Mn4NiO5 (Amm2)

The starting structure is that of CoZn4O5 (P3m1), with Zn replaced by Mn, and Co replaced by Ni.

VASP relaxed the atoms and the lattice in PBE+U, with PBE PAW potentials (O, Mn_pv, Ni_pv), a 520 eV cutoff, Gaussian smearing of 0.05 eV, U = 3.9 eV on Mn d, U = 6.2 eV on Ni d and 8×8×1 k-points along the computed cell's own vectors. r2SCAN was run once at that geometry, with no U, from the same starting spins. The spins are collinear and spin–orbit coupling is left out, so no moment has an orbital part. An atom's moment is the part within a sphere round it, so the atoms' moments needn't add up to the cell's. In a test, such moments on V to Ni lay typically 0.2 to 0.4 μB from measured ordered moments. In a test, a search of spin orders like the one below ended with antiparallel spins for three in four known antiferromagnets, and with parallel ones for seven in eight ferromagnets.

Computing times, on virtual CPUs of a shared Intel Xeon server
Method | k-points | Work | Runs | Total CPU time
PBE+U (VASP) | 8×8×1 | 1 cell of 20 atoms, relaxed | 35 | 20 h
r2SCAN (VASP) | 8×8×1 | 1 cell of 20 atoms, fixed geometry | 1 | 4.6 h
A total includes any relaxation, mostly from another method's geometry, and further runs for band edges, spin states, other properties or references, whose cells and meshes can differ.

The atoms moved far, or the cell changed much in shape, as it relaxed. So its bonds may not be those of the starting structure. In a metal, r2SCAN tends to overstate moments. The PBE+U formation energy is against the pure elements, each relaxed by the same method but with no U on Mn or Ni. It includes the fitted corrections of Wang et al. (2021) that the Materials Project uses: −0.687 eV for each O, −1.668 eV for each Mn and −2.541 eV for each Ni. In a test on known compounds, such values lay typically 0.05 eV per atom from measured enthalpies, and over 0.18 in one case of ten. It doesn't show whether the crystal is stable against other compounds.

Property | Method and value
Net spin moment of the 20-atom cell | PBE+U gives 5.97 μB, r2SCAN gives 5.97 μB
Formation energy | PBE+U gives −1.761 eV/atom
Volume | PBE+U gives 12.93 Å³ per atom

In PBE+U the state given has antiparallel spins that don't cancel, and no gap or one of under 0.1 eV. Its spins started with sizes of 5 μB on Mn and 3 μB on Ni. The crystal was first relaxed from a start with parallel spins, and two other patterns of signs were then tried at that geometry. The lower lay 33 meV per atom of Mn or Ni below the first state, so it was relaxed in its turn and was taken further. The first had parallel spins, with a net moment of 42.63 μB for this cell. An order that wasn't tried may lie lower. While the symmetry was kept, the lowest of these states had partly filled d levels and no gap. So it was relaxed again with no symmetry, which lets the d orbitals fill otherwise. That lowered it by 84 meV per atom, and gave the structure and values here. The orders weren't compared again. Any distortions of under 0.02 Å were then averaged out. The crystal started in the space group P3m1 and ended in Amm2. That change may belong to this one state at 0 K, and need not be seen in a sample.

The crystal is orthorhombic (Amm2). Its 20-atom cell in fractional coordinates:
a, b, c = 3.635, 3.635, 22.042 Å; α, β, γ = 90°, 90°, 117.34°
O 0.9911 0.0056 0.0078
O 0.9945 0.0022 0.2067
O 0.9945 0.0022 0.4103
O 0.9945 0.0022 0.6139
O 0.9911 0.0056 0.8128
O 0.338 0.6587 0.1032
O 0.3381 0.6586 0.3082
O 0.3381 0.6586 0.5123
O 0.338 0.6587 0.7174
O 0.3381 0.6586 0.9103
Mn 0.9952 0.0015 0.1057
Mn 0.9954 0.0013 0.3085
Mn 0.9954 0.0013 0.512
Mn 0.9952 0.0015 0.7148
Mn 0.9952 0.0015 0.9103
Mn 0.3372 0.6595 0.2063
Mn 0.3372 0.6595 0.4103
Mn 0.3372 0.6595 0.6142
Ni 0.3366 0.6601 0.8132
Ni 0.3366 0.6601 0.0074

Spin moments in μB, in the same order of atoms:
PBE+U: −0.03 −0.03 −0.03 −0.03 −0.03 0.02 0.03 0.03 0.02 0.03 4.60 4.60 4.60 4.60 4.60 −4.60 −4.60 −4.60 −1.81 −1.81
r2SCAN: −0.15 −0.06 −0.06 −0.06 −0.09 0.05 0.06 0.06 0.05 0.05 4.46 4.50 4.50 4.47 4.40 −4.50 −4.50 −4.50 −1.60 −1.48